Computed properties of In5Al2As4Bi3 (R3m)

This crystal was modelled from In5Al2As4Sb3 (R3m; itself made from InAs by substitution) by replacing Sb by Bi.

The geometry is from r2SCAN (our DFT code, 500 eV cutoff) under symmetry constraints. Values from PBEsol (our DFT code) and the machine-learned potential SevenNet-l3i5 follow a separate relaxation.

Computing times, on virtual CPUs of a shared AMD EPYC server
Method | k-points | One run
r2SCAN (our DFT code) | 9×9×9 | 3.2 min on 4 CPUs
r2SCAN (VASP) | 9×9×9 | not given
PBEsol (our DFT code) | 9×9×9 | 2.7 min on 4 CPUs
MGGAC (VASP) | 9×9×9 | not given
r2SCAN+D3(BJ) (our DFT code) | 9×9×9 | 2.6 min on 2 CPUs
HSE06 (our DFT code) | 5×5×5 | 72 s on 12 CPUs
SevenNet-l3i5 | n/a | under 1 s on 1 CPU
One run is the wall time to compute the 14-atom cell from scratch, at fixed geometry with those k-points, plus any analysis of its bands, orbitals and charges, which differs between methods.

The density of states is a broadened average over interpolated bands, and can be 20% or more from the value at the Fermi level itself.

The crystal is trigonal (R3m). Its primitive cell in extended XYZ format, in Å:
14
Lattice="-4.424 0 0 2.212 -3.8313 0 2.212 1.2771 25.4591" pbc="T T T"
Al 0 -2.554 17.617
Al -2.212 -1.277 9.828
As 0 -2.554 25.244
As 0 0 21.762
As 2.212 -1.277 18.256
As -2.212 -1.277 7.368
In 0 0 24.412
In 2.212 -1.277 20.929
In 0 0 13.671
In 0 -2.554 6.527
In 0 0 2.418
Bi 0 -2.554 14.872
Bi 0 0 10.78
Bi 0 -2.554 3.624

Property | Method and value
Formation energy (eV/atom) | r2SCAN gives −0.214, PBEsol gives −0.055, SevenNet-l3i5 gives −0.096
Volume per atom (Å³) | r2SCAN gives 30.82, PBEsol gives 30.48, SevenNet-l3i5 gives 32.31
Bulk modulus (GPa) | SevenNet-l3i5 gives 41
Density of states within 0.4 eV of E_F (states/eV per atom) | r2SCAN gives 0.07, PBEsol gives 0.11

It has no band gap in r2SCAN.

At 0 K, SevenNet-l3i5 finds a vibration that is very soft or unstable.